Relaxed structures: MnO2

In MnO2, every Mn atom was replaced by Cr, Ge or Sn. Each began in the structure of MnO2, and the atoms and the lattice relaxed within its symmetry.

CrO2 (P42nm), spin-polarized, not the ground state, relaxed in PBE (Quantum ESPRESSO):
{"group": "P4_2nm", "cell": {"a": 4.467, "c": 2.878}, "sites": [["Cr", "2a", 0, 0, 0.9953], ["O", "4c", 0.2016, 0.7984, 0.5024]]}
